Relaxed structures: CaMg5Pt6

In CaMg5Pt6, one Mg atom in 15 (site 2 of 3) was replaced by Cd or Pb. All runs used one cell of 36 atoms, in which the atoms and the lattice relaxed.

CaMg5Pt6 (started in Cmmm), relaxed in PBEsol:
{"group": "C2/m", "cell": {"a": 4.231, "b": 12.717, "c": 7.167, "beta": 90.01}, "sites": [["Ca", "2a", 0, 0, 0], ["Mg", "2c", 0, 0, 0.5], ["Mg", "4g", 0, 0.3292, 0], ["Mg", "4h", 0, 0.3337, 0.5], ["Pt", "4i", 0.0001, 0.5, 0.7355], ["Pt", "8j", 0, 0.17, 0.7409]]}

Cd substituting for Mg (site 2 of 3) in CaMg5Pt6 (Cmmm), 1 in 15, relaxed in r2SCAN:
36
Lattice="-4.2597 0 7.1857 6.3913 -6.4017 0.001 6.3913 6.4017 0.001" pbc="T T T"
Mg 8.522 -4.204 0.001
Ca 8.522 -0.001 0.001
Mg 6.395 2.205 0.005
Mg 4.257 4.205 0.01
Cd 8.522 4.235 0.001
Ca 6.397 6.392 0.003
Pt 6.393 -4.222 1.862
Pt 4.288 -2.181 1.894
Pt 8.519 -2.181 1.867
Pt 2.133 0.026 1.931
Pt 6.391 -0.004 1.905
Pt 10.652 0.001 1.91
Pt 4.258 2.177 1.868
Pt 8.524 2.154 1.899
Pt 6.369 4.221 1.902
Mg 4.267 -4.27 3.593
Mg 2.138 -2.129 3.591
Mg 6.392 -2.132 3.594
Mg 0.001 0.006 3.593
Mg 4.265 -0.003 3.596
Mg 8.519 -0.003 3.593
Mg 2.126 2.131 3.594
Mg 6.392 2.119 3.594
Mg 4.254 4.272 3.596
Pt 2.134 -4.225 5.319
Pt 0.024 -2.181 5.286
Pt 4.264 -2.181 5.322
Pt -2.131 0.026 5.255
Pt 2.131 0.001 5.279
Pt 6.392 -0.004 5.284
Pt -0.001 2.18 5.326
Pt 4.26 2.154 5.289
Pt 2.105 4.221 5.293
Mg -0.003 -4.197 7.182
Mg 2.135 -2.196 7.177
Ca -0.004 -0.009 7.184

Cd substituting for Mg (site 2 of 3) in CaMg5Pt6 (Cmmm), 1 in 15, relaxed in PBEsol:
36
Lattice="-4.226 0 7.2059 6.3406 -6.3515 0.001 6.3406 6.3515 0.001" pbc="T T T"
Mg 8.454 -4.18 0.001
Ca 8.454 -0.001 0.001
Mg 6.348 2.181 0.005
Mg 4.224 4.181 0.009
Cd 8.454 4.205 0.001
Ca 6.345 6.343 0.003
Pt 6.341 -4.192 1.861
Pt 4.249 -2.161 1.89
Pt 8.451 -2.16 1.866
Pt 2.115 0.02 1.924
Pt 6.341 -0.004 1.902
Pt 10.568 0.002 1.907
Pt 8.456 2.137 1.895
Pt 4.226 2.156 1.868
Pt 6.323 4.192 1.897
Mg 4.232 -4.237 3.605
Mg 2.121 -2.113 3.603
Mg 6.341 -2.115 3.604
Mg 0.001 0.006 3.603
Mg 4.23 -0.003 3.605
Mg 8.452 -0.003 3.604
Mg 2.109 2.114 3.602
Mg 6.341 2.104 3.604
Mg 4.221 4.238 3.605
Pt 2.116 -4.195 5.34
Pt 0.019 -2.16 5.311
Pt 4.231 -2.16 5.343
Pt -2.114 0.02 5.282
Pt 2.114 0.002 5.301
Pt 6.341 -0.004 5.307
Pt 4.226 2.137 5.313
Pt 0.001 2.16 5.347
Pt 2.093 4.191 5.318
Mg -0.006 -4.171 7.202
Mg 2.117 -2.171 7.198
Ca -0.004 -0.008 7.205

Pb substituting for Mg (site 2 of 3) in CaMg5Pt6 (Cmmm), 1 in 15, relaxed in r2SCAN:
36
Lattice="-4.2651 0 7.2564 6.3941 -6.3987 -0.0021 6.3941 6.3987 -0.0021" pbc="T T T"
Mg 8.525 -4.19 -0.003
Ca 8.525 -0.009 -0.003
Ca 12.773 0.009 -0.002
Mg 6.36 2.175 0.003
Mg 4.246 4.203 0.013
Pb 8.525 4.231 -0.003
Pt 6.403 -4.215 1.876
Pt 4.321 -2.181 1.915
Pt 8.522 -2.178 1.888
Pt 6.402 -0.006 1.923
Pt 10.649 -0.008 1.926
Pt 8.521 2.129 1.925
Pt 4.251 2.181 1.888
Pt 6.335 4.218 1.926
Pt 2.128 0.059 1.955
Mg 4.269 -4.268 3.614
Mg 2.142 -2.126 3.615
Mg 6.393 -2.13 3.625
Mg -0.001 0.008 3.627
Mg 4.264 -0.005 3.617
Mg 8.522 -0.005 3.634
Mg 2.123 2.13 3.639
Mg 6.393 2.117 3.625
Mg 4.25 4.273 3.638
Pt 0.057 -2.181 5.327
Pt 2.137 -0.008 5.325
Pt 6.384 -0.006 5.328
Pt -2.13 0.059 5.3
Pt 4.265 2.129 5.326
Pt 2.071 4.218 5.338
Pt 2.141 -4.218 5.365
Pt 4.264 -2.178 5.363
Pt -0.012 2.184 5.377
Mg 0.032 -4.223 7.25
Mg 2.146 -2.196 7.24
Ca 0.013 0.009 7.253

Pb substituting for Mg (site 2 of 3) in CaMg5Pt6 (Cmmm), 1 in 15, relaxed in PBEsol:
36
Lattice="-4.2317 0 7.2759 6.3441 -6.3488 -0.0021 6.3441 6.3488 -0.0021" pbc="T T T"
Mg 8.459 -4.167 -0.003
Ca 8.459 -0.012 -0.003
Ca 12.669 0.013 -0.003
Mg 6.313 2.149 0.002
Mg 4.214 4.177 0.009
Pb 8.459 4.208 -0.003
Pt 6.353 -4.186 1.877
Pt 4.284 -2.161 1.908
Pt 8.457 -2.158 1.889
Pt 6.353 -0.005 1.921
Pt 10.565 -0.009 1.924
Pt 2.111 0.056 1.945
Pt 8.454 2.11 1.917
Pt 4.219 2.163 1.889
Pt 6.287 4.189 1.919
Mg 4.234 -4.235 3.623
Mg 2.124 -2.11 3.619
Mg 6.343 -2.113 3.635
Mg -0.001 0.007 3.637
Mg 4.23 -0.005 3.624
Mg 8.456 -0.005 3.646
Mg 2.108 2.114 3.649
Mg 6.343 2.103 3.635
Mg 4.218 4.239 3.653
Pt 2.121 -0.009 5.346
Pt 6.333 -0.005 5.35
Pt -2.113 0.056 5.329
Pt 2.123 -4.186 5.384
Pt 0.055 -2.16 5.353
Pt 4.229 -2.158 5.381
Pt 4.232 2.11 5.354
Pt -0.012 2.163 5.395
Pt 2.058 4.188 5.365
Mg 0.028 -4.2 7.271
Mg 2.128 -2.172 7.263
Ca 0.017 0.013 7.273
